Relaxed structures: InGaSSe

The amount of Co in InGaSSe was varied, by putting it in place of one In atom (next to 1 Ga and 3 S) in cells of 32 and 16 atoms. In each cell the atoms and the lattice relaxed.

Co substituting for In (next to 1 Ga and 3 S) in InGaSSe (R3m), 12.5% Co, spin-polarized, relaxed in r2SCAN+D3(BJ):
{"group": "R3m", "cell": {"a": 7.591, "c": 47.793}, "sites": [["Co", "3a", 0, 0, 0.4987], ["Ga", "3a", 0, 0, 0.0568], ["Ga", "3a", 0, 0, 0.5513], ["Ga", "9b", 0.0005, 0.5002, 0.0571], ["Ga", "9b", 0.0047, 0.5023, 0.5562], ["In", "3a", 0, 0, 0.0023], ["In", "9b", 0.0004, 0.5002, 0.0025], ["In", "9b", 0.0053, 0.5026, 0.502], ["S", "3a", 0, 0, 0.809], ["S", "3a", 0, 0, 0.9112], ["S", "9b", 0.1703, 0.3406, 0.2412], ["S", "9b", 0.1761, 0.3523, 0.1472], ["Se", "3a", 0, 0, 0.3065], ["Se", "3a", 0, 0, 0.4142], ["Se", "9b", 0.0007, 0.5003, 0.3068], ["Se", "9b", 0.1672, 0.3344, 0.7474]]}

Co substituting for In (next to 1 Ga and 3 S) in InGaSSe (R3m), 12.5% Co, spin-polarized, relaxed in rVV10:
{"group": "R3m", "cell": {"a": 7.751, "c": 47.584}, "sites": [["Co", "3a", 0, 0, 0.5022], ["Ga", "3a", 0, 0, 0.4496], ["Ga", "3a", 0, 0, 0.9427], ["Ga", "9b", 0.1668, 0.3337, 0.2757], ["Ga", "9b", 0.1677, 0.3354, 0.7763], ["In", "3a", 0, 0, 0.9984], ["In", "9b", 0, 0.5, 0.9982], ["In", "9b", 0.1685, 0.337, 0.8318], ["S", "3a", 0, 0, 0.088], ["S", "3a", 0, 0, 0.1915], ["S", "9b", 0.008, 0.504, 0.091], ["S", "9b", 0.024, 0.512, 0.1868], ["Se", "3a", 0, 0, 0.5847], ["Se", "3a", 0, 0, 0.6948], ["Se", "9b", 0.0013, 0.5007, 0.5847], ["Se", "9b", 0.1669, 0.3339, 0.0279]]}

Co substituting for In (next to 1 Ga and 3 S) in InGaSSe (R3m), 25% Co, spin-polarized, relaxed in r2SCAN+D3(BJ):
16
Lattice="1.886 3.2667 0 1.886 -3.2667 0 0 -2.1778 -30.7631" pbc="T T T"
Se 1.886 -1.089 -29.996
S 1.886 1.089 -26.84
Ga 1.886 -3.267 -25.852
In 1.886 -3.267 -23.233
S 1.886 1.089 -22.013
Se 1.886 -3.267 -18.852
Ga 1.886 -1.089 -17.699
In 1.886 -1.089 -15.092
Se 1.886 -3.267 -13.694
S 1.886 -1.089 -10.579
Ga 1.886 1.089 -9.553
S 1.886 -1.089 -7.21
Co 1.886 1.089 -7.154
Se 1.886 1.089 -4.401
Ga 1.886 -3.267 -3.246
In 1.886 -3.267 -0.633

Co substituting for In (next to 1 Ga and 3 S) in InGaSSe (R3m), 25% Co, spin-polarized, relaxed in rVV10:
16
Lattice="1.9196 3.3248 0 1.9196 -3.3248 0 0 -2.2165 -30.7647" pbc="T T T"
Se 1.92 -1.108 -29.904
S 1.92 1.108 -26.878
Ga 1.92 -3.325 -25.865
In 1.92 -3.325 -23.198
S 1.92 1.108 -21.957
Se 1.92 -3.325 -18.921
Ga 1.92 -1.108 -17.733
In 1.92 -1.108 -15.078
Se 1.92 -3.325 -13.648
S 1.92 -1.108 -10.673
Ga 1.92 1.108 -9.618
S 1.92 -1.108 -7.168
Co 1.92 1.108 -7.185
Se 1.92 1.108 -4.429
Ga 1.92 -3.325 -3.235
In 1.92 -3.325 -0.57
